Zr4AgGa (I422)

This crystal was built from Zr4PtGa (I422) by replacing Pt by Ag.

How was it computed?
We optimised the atoms and lattice with plane-wave r2SCAN in our DFT code, keeping the symmetry. For comparison we relaxed it with the hybrid HSE06 (our DFT code).

Computing times, on virtual CPUs of a shared AMD EPYC server
Method | k-points | One run
r2SCAN (our DFT code) | 8×8×8 | 66 s on 1 CPU
r2SCAN+SOC (our DFT code) | 8×8×8 | 2.1 min on 1 CPU
MS-PBEl (VASP) | 8×8×8 | not given
HSE06 (our DFT code) | 7×7×7 | 60 s on 6 CPUs
HSE12s (our DFT code) | 7×7×7 | 64 s on 6 CPUs
One run is the wall time to compute the 6-atom cell from scratch, at fixed geometry with those k-points, plus any analysis of its bands, orbitals and charges, which differs between methods.

The plasma energy is the unscreened one, from the bands' slopes on the Fermi surface, which was sampled on a fine grid of its own, and not on the k-mesh. It is not the plasmon's energy, which is shifted by transitions between bands. Among metals that have been measured, Drude fits to optical data mostly come within 10% of such values for simple and noble metals. They are up to about 40% lower for transition metals and their compounds, and lower still for strongly correlated ones. The mean over directions is a root mean square, and can be far from the value in any one direction: here the values in the basal plane and along c differ by a factor of up to 1.6. The resistivity is only the part that phonons cause in a perfect, ordered crystal, by the Boltzmann equation with harmonic phonons and no thermal expansion. In tests, half of 74 compounds measured 1.1 to 2 times r2SCAN's value, or 1.2 to 2.1 times PBEsol's, in part from their defects. A quarter measured more, carbides often several times as much, and a few about a third less than was computed. With a mean free path under about 3 nm a real metal's resistivity begins to saturate. That is left out, and may be why PBEsol puts titanium's and vanadium's about 25% high. Vanadium's is 60% high in r2SCAN, which makes its coupling too strong. The mean over directions is the inverse of the mean conductivity, and is near a polycrystal's value. HSE06 tends to make a metal's bands too wide and its moments too large, so a GGA is often nearer to measurement.

Where are the atoms?
data_Zr4AgGa
_symmetry_space_group_name_H-M 'I422'
_symmetry_Int_Tables_number 97
_cell_length_a 6.929
_cell_length_b 6.929
_cell_length_c 5.194
_cell_angle_alpha 90
_cell_angle_beta 90
_cell_angle_gamma 90
loop_
_atom_site_label
_atom_site_fract_x
_atom_site_fract_y
_atom_site_fract_z
Ga1 0 0 0.5
Zr1 0.3482 0.1518 0.25
Ag1 0 0 0

What does the calculation predict?
Property | Method and value
Formation energy (eV/atom) | r2SCAN gives −0.243, HSE06 gives −0.207
Volume per atom (Å³) | r2SCAN gives 20.78, HSE06 gives 20.82
Resistivity from phonons at 300 K (mean over directions), in μΩ cm | r2SCAN gives 103
Drude plasma energy (mean over directions), in eV | r2SCAN gives 2.50

It has no band gap in r2SCAN, and the states at the Fermi level are mainly Zr d. It has none in HSE06 or HSE12s either.

What is known of its stability?
At 0 K, r2SCAN finds no imaginary vibration in a supercell of 48 atoms.